Relaxed structures: InGaN2

Hydrostatic pressure was applied to InGaN2. The atoms and the lattice relaxed at each pressure.

InGaN2 (P-4m2), at 5 GPa, relaxed in r2SCAN (VASP):
{"group": "P-4m2", "cell": {"a": 3.312, "c": 4.755}, "sites": [["Ga", "1a", 0, 0, 0], ["In", "1c", 0.5, 0.5, 0.5], ["N", "2g", 0, 0.5, 0.2198]]}

InGaN2 (P-4m2), at 5 GPa, relaxed in PBEsol (Quantum ESPRESSO):
{"group": "P-4m2", "cell": {"a": 3.301, "c": 4.734}, "sites": [["Ga", "1a", 0, 0, 0], ["In", "1c", 0.5, 0.5, 0.5], ["N", "2g", 0, 0.5, 0.2205]]}

InGaN2 (P-4m2), at 5 GPa, relaxed in PBEsol+D3(BJ) (GPAW):
{"group": "P-4m2", "cell": {"a": 3.308, "c": 4.731}, "sites": [["Ga", "1a", 0, 0, 0], ["In", "1c", 0.5, 0.5, 0.5], ["N", "2g", 0, 0.5, 0.2249]]}

InGaN2 (P-4m2), at 10 GPa, relaxed in r2SCAN (VASP):
{"group": "P-4m2", "cell": {"a": 3.283, "c": 4.717}, "sites": [["Ga", "1a", 0, 0, 0], ["In", "1c", 0.5, 0.5, 0.5], ["N", "2g", 0, 0.5, 0.2195]]}

InGaN2 (P-4m2), at 10 GPa, relaxed in PBEsol (Quantum ESPRESSO):
{"group": "P-4m2", "cell": {"a": 3.271, "c": 4.696}, "sites": [["Ga", "1a", 0, 0, 0], ["In", "1c", 0.5, 0.5, 0.5], ["N", "2g", 0, 0.5, 0.2202]]}

InGaN2 (P-4m2), at 10 GPa, relaxed in PBEsol+D3(BJ) (GPAW):
{"group": "P-4m2", "cell": {"a": 3.281, "c": 4.695}, "sites": [["Ga", "1a", 0, 0, 0], ["In", "1c", 0.5, 0.5, 0.5], ["N", "2g", 0, 0.5, 0.2248]]}

InGaN2 (P-4m2), at 15 GPa, relaxed in r2SCAN (VASP):
{"group": "P-4m2", "cell": {"a": 3.257, "c": 4.684}, "sites": [["Ga", "1a", 0, 0, 0], ["In", "1c", 0.5, 0.5, 0.5], ["N", "2g", 0, 0.5, 0.2192]]}

InGaN2 (P-4m2), at 15 GPa, relaxed in PBEsol (Quantum ESPRESSO):
{"group": "P-4m2", "cell": {"a": 3.245, "c": 4.663}, "sites": [["Ga", "1a", 0, 0, 0], ["In", "1c", 0.5, 0.5, 0.5], ["N", "2g", 0, 0.5, 0.2199]]}

InGaN2 (P-4m2), at 15 GPa, relaxed in PBEsol+D3(BJ) (GPAW):
{"group": "P-4m2", "cell": {"a": 3.256, "c": 4.663}, "sites": [["Ga", "1a", 0, 0, 0], ["In", "1c", 0.5, 0.5, 0.5], ["N", "2g", 0, 0.5, 0.2248]]}

InGaN2 (P-4m2), at 20 GPa, relaxed in r2SCAN (VASP):
{"group": "P-4m2", "cell": {"a": 3.232, "c": 4.658}, "sites": [["Ga", "1a", 0, 0, 0], ["In", "1c", 0.5, 0.5, 0.5], ["N", "2g", 0, 0.5, 0.2189]]}

InGaN2 (P-4m2), at 20 GPa, relaxed in PBEsol (Quantum ESPRESSO):
{"group": "P-4m2", "cell": {"a": 3.22, "c": 4.634}, "sites": [["Ga", "1a", 0, 0, 0], ["In", "1c", 0.5, 0.5, 0.5], ["N", "2g", 0, 0.5, 0.2197]]}

InGaN2 (P-4m2), at 20 GPa, relaxed in PBEsol+D3(BJ) (GPAW):
{"group": "P-4m2", "cell": {"a": 3.233, "c": 4.634}, "sites": [["Ga", "1a", 0, 0, 0], ["In", "1c", 0.5, 0.5, 0.5], ["N", "2g", 0, 0.5, 0.2248]]}
